Ba2InNiO5 (Fmmm)

The starting structure is that of Sr2MnGaO5 (C2/m), with Mn replaced by Ni, Sr replaced by Ba, and Ga replaced by In.

VASP relaxed the atoms and the lattice in PBE+U, with PBE PAW potentials (O, Ni_pv, In_d, Ba_sv_GW), a 520 eV cutoff, Gaussian smearing of 0.05 eV, U = 6.2 eV on Ni d and 6×6×6 k-points along the computed cell's own vectors. r2SCAN was run once at that geometry, with no U, from the same starting spins. The spins are collinear and spin–orbit coupling is left out, so no moment has an orbital part. An atom's moment is the part within a sphere round it, so the atoms' moments needn't add up to the cell's. In a test, such moments on V to Ni lay typically 0.2 to 0.4 μB from measured ordered moments. In a test, a search of spin orders like the one below ended with antiparallel spins for three in four known antiferromagnets, and with parallel ones for seven in eight ferromagnets.

Computing times, on virtual CPUs of a shared Intel Xeon server
Method | k-points | Work | Runs | Total CPU time
PBE+U (VASP) | 6×6×6 | 1 cell of 18 atoms, relaxed | 9 | 39 h
r2SCAN (VASP) | 6×6×6 | 1 cell of 18 atoms, fixed geometry | 1 | 2.7 h
A total includes any relaxation, mostly from another method's geometry, and further runs for band edges, spin states, other properties or references, whose cells and meshes can differ.

In a metal, r2SCAN tends to overstate moments. The PBE+U formation energy is against the pure elements, each relaxed by the same method but with no U on Ni. It includes the fitted corrections of Wang et al. (2021) that the Materials Project uses: −0.687 eV for each O and −2.541 eV for each Ni. In a test on known compounds, such values lay typically 0.05 eV per atom from measured enthalpies, and over 0.18 in one case of ten. It doesn't show whether the crystal is stable against other compounds.

Property | Method and value
Net spin moment of the 18-atom cell | PBE+U gives 2.00 μB, r2SCAN gives 3.95 μB
Formation energy | PBE+U gives −2.135 eV/atom
Volume | PBE+U gives 16.01 Å³ per atom

In PBE+U the state given has parallel spins, and no gap or one of under 0.1 eV. Its spins started with sizes of 1 μB on Ni. The crystal was first relaxed from a start with parallel spins, and one other pattern of signs was then tried at that geometry. The first state is the one given. The other had antiparallel spins that cancel, and lay 517 meV per atom of Ni above it. An order that wasn't tried may lie lower. The relaxation kept the symmetry of the atoms and their starting spins. Any distortions of under 0.02 Å were then averaged out. The crystal started in the space group C2/m and ended in Fmmm. r2SCAN reached another spin state than PBE+U did.

The crystal is orthorhombic (Fmmm). Its 18-atom cell in JSON:
{"lattice_angstrom": [[3.9735, -9.0677, -0.016], [3.9735, 9.0677, -0.016], [-3.9574, 0.0, 4.0143]], "species": ["O", "O", "O", "O", "O", "O", "O", "O", "O", "O", "Ni", "Ni", "In", "In", "Ba", "Ba", "Ba", "Ba"], "fractional": [[0.7471, 0.2529, 0.0], [0.2529, 0.7471, 0.0], [0.25, 0.75, 0.5], [0.75, 0.25, 0.5], [0.6871, 0.6871, 0.3741], [0.3129, 0.3129, 0.6259], [0.8748, 0.6536, 0.0], [0.1252, 0.3464, 0.0], [0.3464, 0.1252, 0.0], [0.6536, 0.8748, 0.0], [0.5, 0.0, 0.0], [0.0, 0.5, 0.0], [0.6986, 0.6986, 0.0], [0.3014, 0.3014, 0.0], [0.8977, 0.6142, 0.5119], [0.1023, 0.3858, 0.4881], [0.3858, 0.1023, 0.4881], [0.6142, 0.8977, 0.5119]]}

Spin moments in μB, in the same order of atoms:
PBE+U: −0.26 −0.26 −0.26 −0.26 −0.01 −0.01 −0.04 −0.04 −0.04 −0.04 1.67 1.67 0.02 0.02 0.00 0.00 0.00 0.00
r2SCAN: 0.12 0.12 0.09 0.09 0.04 0.04 0.06 0.06 0.06 0.06 1.52 1.52 0.02 0.02 0.00 0.00 0.00 0.00